Relaxed structures: TiNb2Mo3

Films of TiNb2Mo3 with (110) faces were cut to different thicknesses. Each has the bulk's composition, and bare surfaces. The in-plane lattice was held at the bulk's, and all atoms relaxed.

The (110) surface of TiNb2Mo3 (P4/mmm), 4.5 Å film, relaxed in r2SCAN:
12
Lattice="9.5739 0 0 0 4.5283 0 0 0 15.2448" pbc="T T F"
Mo 1.6 0 6.569
Mo 4.787 0 6.622
Mo 7.974 0 6.569
Ti 0 2.264 6.645
Nb 3.174 2.264 6.554
Nb 6.4 2.264 6.554
Ti 0 0 8.599
Mo 4.787 2.264 8.623
Nb 3.174 0 8.691
Nb 6.4 0 8.691
Mo 1.6 2.264 8.676
Mo 7.974 2.264 8.676

The (110) surface of TiNb2Mo3 (P4/mmm), 4.5 Å film, relaxed in PBEsol:
12
Lattice="9.497 0 0 0 4.4915 0 0 0 15.2448" pbc="T T F"
Nb 3.149 2.246 6.546
Nb 6.348 2.246 6.546
Mo 1.584 0 6.612
Mo 4.749 0 6.628
Mo 7.913 0 6.612
Ti 0 2.246 6.609
Ti 0 0 8.636
Mo 1.584 2.246 8.633
Mo 4.749 2.246 8.616
Mo 7.913 2.246 8.633
Nb 3.149 0 8.699
Nb 6.348 0 8.699

The (110) surface of TiNb2Mo3 (P4/mmm), 6.7 Å film, relaxed in r2SCAN:
18
Lattice="9.5739 0 0 0 4.5283 0 0 0 17.4896" pbc="T T F"
Mo 1.57 0 6.506
Mo 4.787 0 6.525
Mo 8.004 0 6.506
Nb 3.166 2.264 6.512
Nb 6.408 2.264 6.512
Ti 0 2.264 6.604
Ti 0 0 8.745
Nb 3.176 0 8.745
Nb 6.398 0 8.745
Mo 1.607 2.264 8.745
Mo 4.787 2.264 8.745
Mo 7.967 2.264 8.745
Ti 0 2.264 10.886
Mo 1.57 0 10.984
Mo 4.787 0 10.965
Mo 8.004 0 10.984
Nb 3.166 2.264 10.978
Nb 6.408 2.264 10.978

The (110) surface of TiNb2Mo3 (P4/mmm), 6.7 Å film, relaxed in PBEsol:
18
Lattice="9.497 0 0 0 4.4915 0 0 0 17.4896" pbc="T T F"
Mo 1.559 0 6.538
Mo 4.749 0 6.547
Mo 7.938 0 6.538
Nb 3.143 2.246 6.524
Nb 6.354 2.246 6.524
Ti 0 2.246 6.601
Ti 0 0 8.745
Nb 3.148 0 8.745
Nb 6.349 0 8.745
Mo 1.586 2.246 8.745
Mo 4.749 2.246 8.745
Mo 7.911 2.246 8.745
Mo 4.749 0 10.943
Ti 0 2.246 10.889
Mo 1.559 0 10.952
Mo 7.938 0 10.952
Nb 3.143 2.246 10.965
Nb 6.354 2.246 10.965

The (110) surface of TiNb2Mo3 (P4/mmm), 9.0 Å film, relaxed in r2SCAN:
24
Lattice="9.5739 0 0 0 4.5283 0 0 0 19.7344" pbc="T T F"
Mo 1.595 0 6.547
Mo 4.787 0 6.532
Mo 7.979 0 6.547
Nb 3.182 2.264 6.514
Nb 6.392 2.264 6.514
Ti 0 2.264 6.649
Nb 3.17 0 8.723
Nb 6.404 0 8.723
Mo 1.597 2.264 8.72
Mo 4.787 2.264 8.701
Mo 7.977 2.264 8.72
Ti 0 0 8.754
Mo 1.597 0 11.014
Mo 4.787 0 11.034
Mo 7.977 0 11.014
Ti 0 2.264 10.98
Nb 3.17 2.264 11.011
Nb 6.404 2.264 11.011
Ti 0 0 13.085
Nb 3.182 0 13.22
Nb 6.392 0 13.22
Mo 1.595 2.264 13.187
Mo 4.787 2.264 13.202
Mo 7.979 2.264 13.187

The (110) surface of TiNb2Mo3 (P4/mmm), 9.0 Å film, relaxed in PBEsol:
24
Lattice="9.497 0 0 0 4.4915 0 0 0 19.7344" pbc="T T F"
Nb 3.156 2.246 6.54
Nb 6.341 2.246 6.54
Mo 1.579 0 6.582
Mo 4.749 0 6.559
Mo 7.918 0 6.582
Ti 0 2.246 6.655
Nb 3.144 0 8.734
Nb 6.353 0 8.734
Mo 1.577 2.246 8.73
Mo 4.749 2.246 8.711
Mo 7.92 2.246 8.73
Ti 0 0 8.759
Mo 1.577 0 11.005
Mo 4.749 0 11.023
Mo 7.92 0 11.005
Ti 0 2.246 10.976
Nb 3.144 2.246 11.001
Nb 6.353 2.246 11.001
Ti 0 0 13.08
Nb 3.156 0 13.195
Nb 6.341 0 13.195
Mo 1.579 2.246 13.152
Mo 4.749 2.246 13.175
Mo 7.918 2.246 13.152
